Relaxed structures: RuPt4Cu2Al

One point defect at a time was put into RuPt4Cu2Al: Cu vacancy (next to 4 Al and 8 Pt); Al-on-Cu antisite (next to 4 Al and 8 Pt); Cu vacancy (next to 8 Pt and 4 Ru). The perfect cell has 32 atoms. Its lattice was held, and the atoms relaxed.

RuPt4Cu2Al (P4/mmm), relaxed in r2SCAN+D3(BJ):
{"group": "P4/mmm", "cell": {"a": 3.858, "c": 7.387}, "sites": [["Al", "1a", 0, 0, 0], ["Cu", "1c", 0.5, 0.5, 0], ["Cu", "1d", 0.5, 0.5, 0.5], ["Pt", "4i", 0, 0.5, 0.2455], ["Ru", "1b", 0, 0, 0.5]]}

A neutral Cu vacancy (next to 4 Al and 8 Pt) in RuPt4Cu2Al (P4/mmm), 32-atom cell, relaxed in r2SCAN:
{"group": "I4/mmm", "cell": {"a": 7.752, "c": 14.856}, "sites": [["Al", "8h", 0.2415, 0.2415, 0.5], ["Cu", "2a", 0, 0, 0], ["Cu", "4c", 0, 0.5, 0], ["Cu", "4d", 0, 0.5, 0.25], ["Cu", "4e", 0, 0, 0.2499], ["Pt", "16n", 0, 0.2488, 0.3772], ["Pt", "16n", 0, 0.2502, 0.1223], ["Ru", "8f", 0.25, 0.25, 0.25]]}

A neutral Cu vacancy (next to 4 Al and 8 Pt) in RuPt4Cu2Al (P4/mmm), 32-atom cell, relaxed in PBEsol:
{"group": "I4/mmm", "cell": {"a": 7.709, "c": 14.823}, "sites": [["Al", "8h", 0.2415, 0.2415, 0], ["Cu", "2b", 0, 0, 0.5], ["Cu", "4c", 0, 0.5, 0], ["Cu", "4d", 0, 0.5, 0.25], ["Cu", "4e", 0, 0, 0.2502], ["Pt", "16n", 0, 0.2489, 0.1234], ["Pt", "16n", 0, 0.2502, 0.3772], ["Ru", "8f", 0.25, 0.25, 0.25]]}

A neutral Cu vacancy (next to 4 Al and 8 Pt) in RuPt4Cu2Al (P4/mmm), 32-atom cell, relaxed in r2SCAN+D3(BJ):
{"group": "I4/mmm", "cell": {"a": 7.716, "c": 14.774}, "sites": [["Al", "8h", 0.2419, 0.2419, 0.5], ["Cu", "2a", 0, 0, 0], ["Cu", "4c", 0, 0.5, 0], ["Cu", "4d", 0, 0.5, 0.25], ["Cu", "4e", 0, 0, 0.2499], ["Pt", "16n", 0, 0.2486, 0.3775], ["Pt", "16n", 0, 0.2502, 0.1222], ["Ru", "8f", 0.25, 0.25, 0.25]]}

A neutral Al-on-Cu antisite (next to 4 Al and 8 Pt) in RuPt4Cu2Al (P4/mmm), 32-atom cell, relaxed in r2SCAN:
{"group": "I4/mmm", "cell": {"a": 7.752, "c": 14.856}, "sites": [["Al", "2b", 0, 0, 0.5], ["Al", "8h", 0.2413, 0.2413, 0], ["Cu", "2a", 0, 0, 0], ["Cu", "4c", 0, 0.5, 0], ["Cu", "4d", 0, 0.5, 0.25], ["Cu", "4e", 0, 0, 0.2515], ["Pt", "16n", 0, 0.249, 0.3808], ["Pt", "16n", 0, 0.2503, 0.1244], ["Ru", "8f", 0.25, 0.25, 0.25]]}

A neutral Al-on-Cu antisite (next to 4 Al and 8 Pt) in RuPt4Cu2Al (P4/mmm), 32-atom cell, relaxed in PBEsol:
{"group": "I4/mmm", "cell": {"a": 7.709, "c": 14.823}, "sites": [["Al", "2a", 0, 0, 0], ["Al", "8h", 0.241, 0.241, 0.5], ["Cu", "2b", 0, 0, 0.5], ["Cu", "4c", 0, 0.5, 0], ["Cu", "4d", 0, 0.5, 0.25], ["Cu", "4e", 0, 0, 0.2484], ["Pt", "16n", 0, 0.2492, 0.1198], ["Pt", "16n", 0, 0.2502, 0.375], ["Ru", "8f", 0.25, 0.25, 0.25]]}

A neutral Al-on-Cu antisite (next to 4 Al and 8 Pt) in RuPt4Cu2Al (P4/mmm), 32-atom cell, relaxed in r2SCAN+D3(BJ):
{"group": "I4/mmm", "cell": {"a": 7.716, "c": 14.774}, "sites": [["Al", "2b", 0, 0, 0.5], ["Al", "8h", 0.2414, 0.2414, 0], ["Cu", "2a", 0, 0, 0], ["Cu", "4c", 0, 0.5, 0], ["Cu", "4d", 0, 0.5, 0.25], ["Cu", "4e", 0, 0, 0.2515], ["Pt", "16n", 0, 0.2491, 0.3808], ["Pt", "16n", 0, 0.2503, 0.1243], ["Ru", "8f", 0.25, 0.25, 0.25]]}

A neutral Cu vacancy (next to 8 Pt and 4 Ru) in RuPt4Cu2Al (P4/mmm), 32-atom cell, relaxed in r2SCAN:
{"group": "I4/mmm", "cell": {"a": 7.752, "c": 14.856}, "sites": [["Al", "8f", 0.25, 0.25, 0.25], ["Cu", "2a", 0, 0, 0], ["Cu", "4c", 0, 0.5, 0], ["Cu", "4d", 0, 0.5, 0.25], ["Cu", "4e", 0, 0, 0.2508], ["Pt", "16n", 0, 0.2472, 0.3752], ["Pt", "16n", 0, 0.2504, 0.1274], ["Ru", "8h", 0.2478, 0.2478, 0.5]]}

A neutral Cu vacancy (next to 8 Pt and 4 Ru) in RuPt4Cu2Al (P4/mmm), 32-atom cell, relaxed in PBEsol:
{"group": "I4/mmm", "cell": {"a": 7.709, "c": 14.823}, "sites": [["Al", "8f", 0.25, 0.25, 0.25], ["Cu", "2a", 0, 0, 0], ["Cu", "4c", 0, 0.5, 0], ["Cu", "4d", 0, 0.5, 0.25], ["Cu", "4e", 0, 0, 0.251], ["Pt", "16n", 0, 0.247, 0.3761], ["Pt", "16n", 0, 0.2504, 0.127], ["Ru", "8h", 0.2482, 0.2482, 0.5]]}

A neutral Cu vacancy (next to 8 Pt and 4 Ru) in RuPt4Cu2Al (P4/mmm), 32-atom cell, relaxed in r2SCAN+D3(BJ):
{"group": "I4/mmm", "cell": {"a": 7.716, "c": 14.774}, "sites": [["Al", "8f", 0.25, 0.25, 0.25], ["Cu", "2a", 0, 0, 0], ["Cu", "4c", 0, 0.5, 0], ["Cu", "4d", 0, 0.5, 0.25], ["Cu", "4e", 0, 0, 0.2507], ["Pt", "16n", 0, 0.247, 0.3751], ["Pt", "16n", 0, 0.2504, 0.1274], ["Ru", "8h", 0.2477, 0.2477, 0.5]]}
